Relaxed structures: NaMnO2

Biaxial strain was applied to NaMnO2 in the (001) plane. Positive strain is tensile. The atoms and the rest of the lattice relaxed, so that the only stress is the imposed one.

NaMnO2 (P-1), -1.2% biaxial strain in the (001) plane, spin-polarized, relaxed in PBEsol (Quantum ESPRESSO):
{"group": "P-1", "cell": {"a": 2.796, "b": 3.144, "c": 5.559, "alpha": 78.46, "beta": 75.58, "gamma": 63.7}, "sites": [["Mn", "1a", 0, 0, 0], ["Na", "1h", 0.5, 0.5, 0.5], ["O", "2i", 0.2964, 0.1987, 0.2058]]}

NaMnO2 (P-1), -2.4% biaxial strain in the (001) plane, spin-polarized, relaxed in PBEsol (Quantum ESPRESSO):
{"group": "P-1", "cell": {"a": 2.762, "b": 3.106, "c": 5.59, "alpha": 78.4, "beta": 75.83, "gamma": 63.7}, "sites": [["Mn", "1a", 0, 0, 0], ["Na", "1h", 0.5, 0.5, 0.5], ["O", "2i", 0.2955, 0.1997, 0.2066]]}

NaMnO2 (P-1), -3.6% biaxial strain in the (001) plane, spin-polarized, relaxed in PBEsol (Quantum ESPRESSO):
{"group": "P-1", "cell": {"a": 2.728, "b": 3.068, "c": 5.625, "alpha": 78.37, "beta": 76.09, "gamma": 63.7}, "sites": [["Mn", "1a", 0, 0, 0], ["Na", "1h", 0.5, 0.5, 0.5], ["O", "2i", 0.2948, 0.2004, 0.2074]]}

NaMnO2 (P-1), -3.6% biaxial strain in the (001) plane, other dimensions held, spin-polarized, relaxed in PBEsol (Quantum ESPRESSO):
{"group": "P-1", "cell": {"a": 2.728, "b": 3.068, "c": 5.513, "alpha": 78.9, "beta": 75.84, "gamma": 63.7}, "sites": [["Mn", "1a", 0, 0, 0], ["Na", "1h", 0.5, 0.5, 0.5], ["O", "2i", 0.2914, 0.2053, 0.2096]]}
